Relaxed structures: MoVTe4

In MoVTe4, every Mo atom was replaced by Sn or W. Each began in the structure of MoVTe4, and the atoms and the lattice relaxed within its symmetry.

MoVTe4 (P-6m2), spin-polarized, relaxed in optB86b-vdW (VASP):
{"group": "P-6m2", "cell": {"a": 3.555, "c": 13.79}, "sites": [["Mo", "1d", "1/3", "2/3", 0.5], ["Te", "2g", 0, 0, 0.3691], ["Te", "2h", "1/3", "2/3", 0.1268], ["V", "1a", 0, 0, 0]]}

SnVTe4 (P-6m2), spin-polarized, unstable to distortion according to a learned potential, relaxed in rVV10 (our DFT code):
{"group": "P-6m2", "cell": {"a": 3.73, "c": 14.847}, "sites": [["Sn", "1d", "1/3", "2/3", 0.5], ["Te", "2g", 0, 0, 0.3474], ["Te", "2h", "1/3", "2/3", 0.1167], ["V", "1a", 0, 0, 0]]}

SnVTe4 (P-6m2), spin-polarized, unstable to distortion according to a learned potential, relaxed in optB86b-vdW (VASP):
{"group": "P-6m2", "cell": {"a": 3.643, "c": 14.677}, "sites": [["Sn", "1d", "1/3", "2/3", 0.5], ["Te", "2g", 0, 0, 0.347], ["Te", "2h", "1/3", "2/3", 0.1176], ["V", "1a", 0, 0, 0]]}

WVTe4 (P-6m2), spin-polarized, relaxed in rVV10 (our DFT code) (doubtful: two programs disagree under rVV10):
{"group": "P-6m2", "cell": {"a": 3.621, "c": 14.081}, "sites": [["Te", "2g", 0, 0, 0.3707], ["Te", "2h", "1/3", "2/3", 0.1253], ["V", "1a", 0, 0, 0], ["W", "1d", "1/3", "2/3", 0.5]]}

WVTe4 (P-6m2), spin-polarized, relaxed in optB86b-vdW (VASP):
{"group": "P-6m2", "cell": {"a": 3.553, "c": 13.867}, "sites": [["Te", "2g", 0, 0, 0.3691], ["Te", "2h", "1/3", "2/3", 0.1263], ["V", "1a", 0, 0, 0], ["W", "1d", "1/3", "2/3", 0.5]]}
